Relaxed structures: Cu4Zr2Te5S

Biaxial strain was applied to Cu4Zr2Te5S in the (001) plane. Positive strain is tensile. Indices refer to the conventional cell of the ordered crystal (Cm). The atoms and the rest of the lattice relaxed, so that the only stress is the imposed one.

Cu4Zr2Te5S (Cm), relaxed in HSE06 (VASP):
{"group": "Cm", "cell": {"a": 20.064, "b": 4.056, "c": 7.304, "beta": 97.72}, "sites": [["Cu", "2a", 0.047, 0, 0.1645], ["Cu", "2a", 0.2139, 0.5, 0.4145], ["Cu", "2a", 0.2895, 0, 0.559], ["Cu", "2a", 0.4591, 0.5, 0.8498], ["S", "2a", 0.0825, 0, 0.8789], ["Te", "2a", 0.0835, 0.5, 0.3701], ["Te", "2a", 0.2463, 0, 0.2035], ["Te", "2a", 0.2496, 0.5, 0.7721], ["Te", "2a", 0.4149, 0.5, 0.1739], ["Te", "2a", 0.4216, 0, 0.6348], ["Zr", "2a", 0.1385, 0.5, 0.0424], ["Zr", "2a", 0.3536, 0, 0.9367]]}

Cu4Zr2Te5S (Cm), +1.5% biaxial strain in the (001) plane, relaxed in HSE06 (VASP):
{"group": "Cm", "cell": {"a": 20.364, "b": 4.118, "c": 7.237, "beta": 98.38}, "sites": [["Cu", "2a", 0.048, 0, 0.1655], ["Cu", "2a", 0.2147, 0.5, 0.4115], ["Cu", "2a", 0.2883, 0, 0.5612], ["Cu", "2a", 0.4579, 0.5, 0.849], ["S", "2a", 0.0818, 0, 0.8773], ["Te", "2a", 0.0853, 0.5, 0.3689], ["Te", "2a", 0.2453, 0, 0.2015], ["Te", "2a", 0.2508, 0.5, 0.7738], ["Te", "2a", 0.4163, 0.5, 0.1761], ["Te", "2a", 0.4196, 0, 0.6363], ["Zr", "2a", 0.1377, 0.5, 0.0377], ["Zr", "2a", 0.3541, 0, 0.9413]]}

Cu4Zr2Te5S (Cm), +1.5% biaxial strain in the (001) plane, relaxed in PBEsol (VASP):
{"group": "Cm", "cell": {"a": 20.068, "b": 4.055, "c": 7.09, "beta": 98.97}, "sites": [["Cu", "2a", 0.0426, 0, 0.1479], ["Cu", "2a", 0.2122, 0.5, 0.4362], ["Cu", "2a", 0.2842, 0, 0.5932], ["Cu", "2a", 0.4513, 0.5, 0.8352], ["S", "2a", 0.4227, 0.5, 0.1314], ["Te", "2a", 0.0794, 0.5, 0.3705], ["Te", "2a", 0.0814, 0, 0.8118], ["Te", "2a", 0.2496, 0, 0.227], ["Te", "2a", 0.2539, 0.5, 0.8004], ["Te", "2a", 0.4143, 0, 0.6231], ["Zr", "2a", 0.1446, 0.5, 0.057], ["Zr", "2a", 0.3637, 0, 0.9663]]}

Cu4Zr2Te5S (Cm), +1.5% biaxial strain in the (001) plane, relaxed in r2SCAN (VASP):
{"group": "Cm", "cell": {"a": 20.391, "b": 4.115, "c": 7.241, "beta": 99.41}, "sites": [["Cu", "2a", 0.0427, 0, 0.1485], ["Cu", "2a", 0.2126, 0.5, 0.4353], ["Cu", "2a", 0.2844, 0, 0.5924], ["Cu", "2a", 0.451, 0.5, 0.8365], ["S", "2a", 0.4212, 0.5, 0.1252], ["Te", "2a", 0.0809, 0.5, 0.3626], ["Te", "2a", 0.0811, 0, 0.8213], ["Te", "2a", 0.2503, 0, 0.2304], ["Te", "2a", 0.2536, 0.5, 0.7954], ["Te", "2a", 0.4136, 0, 0.6308], ["Zr", "2a", 0.1458, 0.5, 0.0572], ["Zr", "2a", 0.3628, 0, 0.9644]]}

Cu4Zr2Te5S (Cm), +3% biaxial strain in the (001) plane, relaxed in HSE06 (VASP):
{"group": "Cm", "cell": {"a": 20.665, "b": 4.178, "c": 7.175, "beta": 99.04}, "sites": [["Cu", "2a", 0.0493, 0, 0.1655], ["Cu", "2a", 0.2152, 0.5, 0.409], ["Cu", "2a", 0.2872, 0, 0.564], ["Cu", "2a", 0.456, 0.5, 0.8476], ["S", "2a", 0.0818, 0, 0.8752], ["Te", "2a", 0.0871, 0.5, 0.3669], ["Te", "2a", 0.2444, 0, 0.2003], ["Te", "2a", 0.2519, 0.5, 0.7758], ["Te", "2a", 0.4175, 0, 0.6379], ["Te", "2a", 0.4179, 0.5, 0.1785], ["Zr", "2a", 0.1372, 0.5, 0.0326], ["Zr", "2a", 0.3545, 0, 0.9467]]}

Cu4Zr2Te5S (Cm), +3% biaxial strain in the (001) plane, relaxed in PBEsol (VASP):
{"group": "Cm", "cell": {"a": 20.365, "b": 4.115, "c": 7.026, "beta": 99.75}, "sites": [["Cu", "2a", 0.0499, 0, 0.1657], ["Cu", "2a", 0.2164, 0.5, 0.4036], ["Cu", "2a", 0.2866, 0, 0.5663], ["Cu", "2a", 0.4565, 0.5, 0.8514], ["S", "2a", 0.0763, 0, 0.8665], ["Te", "2a", 0.0876, 0.5, 0.3756], ["Te", "2a", 0.2449, 0, 0.1973], ["Te", "2a", 0.2515, 0.5, 0.7749], ["Te", "2a", 0.4185, 0, 0.6315], ["Te", "2a", 0.4206, 0.5, 0.1905], ["Zr", "2a", 0.1353, 0.5, 0.0282], ["Zr", "2a", 0.3559, 0, 0.9483]]}

Cu4Zr2Te5S (Cm), +3% biaxial strain in the (001) plane, relaxed in r2SCAN (VASP):
{"group": "Cm", "cell": {"a": 20.693, "b": 4.175, "c": 7.177, "beta": 100.13}, "sites": [["Cu", "2a", 0.0498, 0, 0.1636], ["Cu", "2a", 0.216, 0.5, 0.4052], ["Cu", "2a", 0.2865, 0, 0.567], ["Cu", "2a", 0.4564, 0.5, 0.8505], ["S", "2a", 0.0782, 0, 0.8728], ["Te", "2a", 0.0879, 0.5, 0.3676], ["Te", "2a", 0.2453, 0, 0.203], ["Te", "2a", 0.251, 0.5, 0.7715], ["Te", "2a", 0.4173, 0, 0.6392], ["Te", "2a", 0.4206, 0.5, 0.181], ["Zr", "2a", 0.1364, 0.5, 0.0308], ["Zr", "2a", 0.3547, 0, 0.9478]]}

Cu4Zr2Te5S (Cm), +4.5% biaxial strain in the (001) plane, relaxed in HSE06 (VASP):
{"group": "Cm", "cell": {"a": 20.965, "b": 4.239, "c": 7.116, "beta": 99.73}, "sites": [["Cu", "2a", 0.0474, 0, 0.1544], ["Cu", "2a", 0.2141, 0.5, 0.4321], ["Cu", "2a", 0.2842, 0, 0.5931], ["Cu", "2a", 0.4492, 0.5, 0.8364], ["S", "2a", 0.4172, 0.5, 0.1274], ["Te", "2a", 0.0804, 0, 0.8188], ["Te", "2a", 0.085, 0.5, 0.3604], ["Te", "2a", 0.247, 0, 0.2217], ["Te", "2a", 0.2562, 0.5, 0.8], ["Te", "2a", 0.4113, 0, 0.6362], ["Zr", "2a", 0.1452, 0.5, 0.0468], ["Zr", "2a", 0.3629, 0, 0.9728]]}

Cu4Zr2Te5S (Cm), +4.5% biaxial strain in the (001) plane, relaxed in PBEsol (VASP):
{"group": "Cm", "cell": {"a": 20.663, "b": 4.174, "c": 6.961, "beta": 100.63}, "sites": [["Cu", "2a", 0.0444, 0, 0.1494], ["Cu", "2a", 0.2146, 0.5, 0.4309], ["Cu", "2a", 0.283, 0, 0.5997], ["Cu", "2a", 0.4489, 0.5, 0.8339], ["S", "2a", 0.4247, 0.5, 0.1362], ["Te", "2a", 0.0772, 0, 0.8067], ["Te", "2a", 0.0839, 0.5, 0.3661], ["Te", "2a", 0.2474, 0, 0.223], ["Te", "2a", 0.2563, 0.5, 0.8049], ["Te", "2a", 0.4104, 0, 0.6262], ["Zr", "2a", 0.1436, 0.5, 0.0453], ["Zr", "2a", 0.3657, 0, 0.9778]]}

Cu4Zr2Te5S (Cm), +4.5% biaxial strain in the (001) plane, relaxed in r2SCAN (VASP):
{"group": "Cm", "cell": {"a": 20.997, "b": 4.236, "c": 7.113, "beta": 100.92}, "sites": [["Cu", "2a", 0.0448, 0, 0.1503], ["Cu", "2a", 0.2144, 0.5, 0.43], ["Cu", "2a", 0.2835, 0, 0.5981], ["Cu", "2a", 0.4493, 0.5, 0.8367], ["S", "2a", 0.4222, 0.5, 0.1297], ["Te", "2a", 0.0778, 0, 0.8161], ["Te", "2a", 0.0847, 0.5, 0.3585], ["Te", "2a", 0.2479, 0, 0.2267], ["Te", "2a", 0.2557, 0.5, 0.7986], ["Te", "2a", 0.4105, 0, 0.6344], ["Zr", "2a", 0.1448, 0.5, 0.0462], ["Zr", "2a", 0.3645, 0, 0.9747]]}

Cu4Zr2Te5S (Cm), +4.5% biaxial strain in the (001) plane, other dimensions held, relaxed in HSE06 (VASP):
{"group": "Cm", "cell": {"a": 20.967, "b": 4.239, "c": 7.311, "beta": 98.08}, "sites": [["Cu", "2a", 0.0573, 0, 0.1682], ["Cu", "2a", 0.2143, 0.5, 0.4318], ["Cu", "2a", 0.2853, 0, 0.5851], ["Cu", "2a", 0.4467, 0.5, 0.8366], ["S", "2a", 0.4083, 0.5, 0.1132], ["Te", "2a", 0.082, 0, 0.8349], ["Te", "2a", 0.0863, 0.5, 0.3658], ["Te", "2a", 0.2474, 0, 0.2216], ["Te", "2a", 0.2539, 0.5, 0.7901], ["Te", "2a", 0.4127, 0, 0.6383], ["Zr", "2a", 0.1472, 0.5, 0.0528], ["Zr", "2a", 0.3585, 0, 0.9617]]}

Cu4Zr2Te5S (Cm), +4.5% biaxial strain in the (001) plane, other dimensions held, relaxed in PBEsol (VASP):
{"group": "Cm", "cell": {"a": 20.661, "b": 4.174, "c": 7.165, "beta": 98.65}, "sites": [["Cu", "2a", 0.0499, 0, 0.1681], ["Cu", "2a", 0.2159, 0.5, 0.4056], ["Cu", "2a", 0.2864, 0, 0.5665], ["Cu", "2a", 0.4565, 0.5, 0.8473], ["S", "2a", 0.0787, 0, 0.8778], ["Te", "2a", 0.0872, 0.5, 0.3715], ["Te", "2a", 0.2445, 0, 0.2015], ["Te", "2a", 0.2521, 0.5, 0.7728], ["Te", "2a", 0.4182, 0, 0.6339], ["Te", "2a", 0.4193, 0.5, 0.1772], ["Zr", "2a", 0.1362, 0.5, 0.0332], ["Zr", "2a", 0.355, 0, 0.9445]]}

Cu4Zr2Te5S (Cm), +4.5% biaxial strain in the (001) plane, other dimensions held, relaxed in r2SCAN (VASP):
{"group": "Cm", "cell": {"a": 20.993, "b": 4.236, "c": 7.315, "beta": 99.11}, "sites": [["Cu", "2a", 0.0502, 0, 0.1652], ["Cu", "2a", 0.2155, 0.5, 0.407], ["Cu", "2a", 0.2862, 0, 0.5674], ["Cu", "2a", 0.4546, 0.5, 0.8458], ["S", "2a", 0.0816, 0, 0.8839], ["Te", "2a", 0.0875, 0.5, 0.3639], ["Te", "2a", 0.2451, 0, 0.2075], ["Te", "2a", 0.2517, 0.5, 0.7696], ["Te", "2a", 0.4169, 0, 0.641], ["Te", "2a", 0.4192, 0.5, 0.1687], ["Zr", "2a", 0.1375, 0.5, 0.0359], ["Zr", "2a", 0.3539, 0, 0.9443]]}
